Crystal record: CuInSi2O6 (R32)

CuInSi2O6 was modelled from CuInGe2O6 (R3; itself made from ZnSnO3 by substitution) by replacing Ge by Si.

The geometry is from r2SCAN (our DFT code, 500 eV cutoff) under symmetry constraints. Single-point runs followed with RPA@r2SCAN (VASP). Values from PBEsol (our DFT code) follow a separate relaxation.

Computing times, on virtual CPUs of a shared Intel Xeon server
Method | k-points | One run
r2SCAN (our DFT code) | 7×7×7 | 1.9 min on 1 CPU
PBEsol (our DFT code) | 7×7×7 | 72 s on 1 CPU
HSE06 (our DFT code) | 7×7×7 | 2.6 min on 4 CPUs
HISS (our DFT code) | 7×7×7 | 2.4 min on 4 CPUs
RPA@r2SCAN (VASP) | n/a | not given
One run is the wall time to compute the 10-atom cell from scratch, at fixed geometry with those k-points, plus any analysis of its bands, orbitals and charges, which differs between methods. The RPA's time for a cell covers about twenty starts of its program, on the primitive cell and several k-meshes, which count as one run.

The RPA's numerical error is about 5 meV per atom in a crystal with a clear gap and 15 in one without, or at times three times that, so it doesn't resolve smaller differences. The density of states is a broadened average over interpolated bands, and can be 20% or more from the value at the Fermi level itself.

data_CuInSi2O6
_symmetry_space_group_name_H-M 'R32'
_symmetry_Int_Tables_number 155
_cell_length_a 4.963
_cell_length_b 4.963
_cell_length_c 12.326
_cell_angle_alpha 90
_cell_angle_beta 90
_cell_angle_gamma 120
loop_
_atom_site_label
_atom_site_fract_x
_atom_site_fract_y
_atom_site_fract_z
O1 0 0.4197 0.5
O2 0 0.5832 0
Cu1 0 0 0.5
Si1 0 0 0.2478
In1 0 0 0

Property | Method and value
Formation energy (eV/atom) | r2SCAN gives −1.975, PBEsol gives −1.866, RPA@r2SCAN gives −2.044
Volume per atom (Å³) | r2SCAN gives 8.76, PBEsol gives 8.79
Bulk modulus (GPa) | PBEsol gives 245
Density of states within 0.4 eV of E_F (states/eV per atom) | r2SCAN gives 0.53, PBEsol gives 0.57
Shear modulus (GPa) | PBEsol gives 96
Debye temperature from elasticity (K) | PBEsol gives 635

It has no band gap in r2SCAN, and the states at the Fermi level are mainly Cu d.

At 0 K, r2SCAN finds a vibration that is very soft or unstable, though PBEsol finds no imaginary vibration at the zone centre.